Relaxed structures: Ge3Sn3N8

In Ge3Sn3N8, one Ge atom in 6 was replaced by Al or Ga. All runs used one cell of 28 atoms, in which the atoms and the lattice relaxed.

Al substituting for Ge in Ge3Sn3N8 (P-6), 1 in 6, spin-polarized, relaxed in PBE:
28
Lattice="0 0 6.5592 8.5464 -0.0397 0 -4.3076 7.4218 0" pbc="T T T"
Sn 5.836 1.152 0.001
N -1.218 2.659 0.002
Sn 4.572 4.491 0.012
N 6.019 -0.009 1.64
N 1.264 2.144 1.64
Ge -0.328 3.101 1.64
N -0.011 4.926 1.64
N 5.505 5.174 1.64
Ge 1.73 5.55 1.64
Al -1.439 6.152 1.64
Sn 5.836 1.152 3.279
Sn 2.329 1.667 3.289
N 4.242 2.452 3.286
N -1.218 2.659 3.278
Sn 4.572 4.491 3.267
N 2.554 5.035 3.285
N -1.383 7.116 3.294
N 6.042 -0.003 4.919
N 1.273 2.223 4.919
Ge -0.356 3.104 4.919
N -0.028 4.946 4.919
N 5.519 5.15 4.919
Ge 1.738 5.562 4.919
Ge -1.452 6.189 4.919
N -1.383 7.116 6.545
Sn 2.329 1.667 6.55
N 4.242 2.452 6.553
N 2.554 5.035 6.554
